Tetragonal TaNb2Ge2 from first principles

This crystal was derived from TiNb2Ge2 (P4/mbm) by replacing Ti by Ta.

How was it computed?
VASP relaxed the cell in r2SCAN, with PBE PAW potentials (Ge_d, Nb_sv, Ta_pv), a 500 eV cutoff, Gaussian smearing of 0.1 eV. That geometry also served for rVV10 (Quantum ESPRESSO). A copy was also relaxed with PBEsol (VASP) and the machine-learned potential PET-OMAD-S.

Computing times, on virtual CPUs of a shared Intel Xeon server
Method | k-points | One run
r2SCAN (VASP) | 5×5×10 | not given
PBEsol (VASP) | 5×5×10 | not given
rVV10 (Quantum ESPRESSO) | 5×5×10 | 3 min on 6 CPUs
PET-OMAD-S | n/a | under 1 s on 1 CPU
One run is the wall time to compute the 10-atom cell from scratch, at fixed geometry with those k-points, plus any analysis of its bands, orbitals and charges, which differs between methods.

Optical values are for the mean permittivity over polarisations, from direct transitions, broadened by 0.1 eV or more, and lack excitons, local fields and phonons. They have a k-mesh of their own (8×8×14), which can leave them a few per cent off. Free electrons have Gaussian fillings of 0.2 eV here, and an assumed damping of 0.1 eV. In tests on known metals, the reflectance of orange or red light was typically 5 points off, but up to 30 in coloured ones such as copper and gold. In tests on known crystals, the index and extinction at 193 nm were typically 0.1 off, and at times 0.6. The density of states is a broadened average over interpolated bands, and can be 20% or more from the value at the Fermi level itself.

Where are the atoms?
{"space_group": "P4/mbm (No. 127)", "abc_angstrom": [6.834, 6.834, 3.555], "angles": [90, 90, 90], "sites": [["Ta", "2a", 0, 0, 0], ["Ge", "4g", 0.133, 0.367, 0], ["Nb", "4h", 0.3313, 0.1687, 0.5]]}

What does the calculation predict?
Property | Method and value
Formation energy (eV/atom) | r2SCAN gives −0.460, PBEsol gives −0.468, PET-OMAD-S gives −0.479
Volume per atom (Å³) | r2SCAN gives 16.61, PBEsol gives 16.31, PET-OMAD-S gives 16.28
Reflectance at 589 nm (%) | r2SCAN gives 55.1, PBEsol gives 53.3
Refractive index at 589 nm | r2SCAN gives 3.08, PBEsol gives 3.13
Extinction coefficient at 193 nm | r2SCAN gives 2.25, PBEsol gives 2.69
Bulk modulus (GPa) | PET-OMAD-S gives 178
Density of states within 0.4 eV of E_F (states/eV per atom) | r2SCAN gives 0.50, PBEsol gives 0.55, rVV10 gives 0.55

It has no band gap in r2SCAN, and the states at the Fermi level are mainly Nb d and Ta d.

What is known of its stability?
At 0 K, PET-OMAD-S finds no imaginary vibration in a supercell of 80 atoms.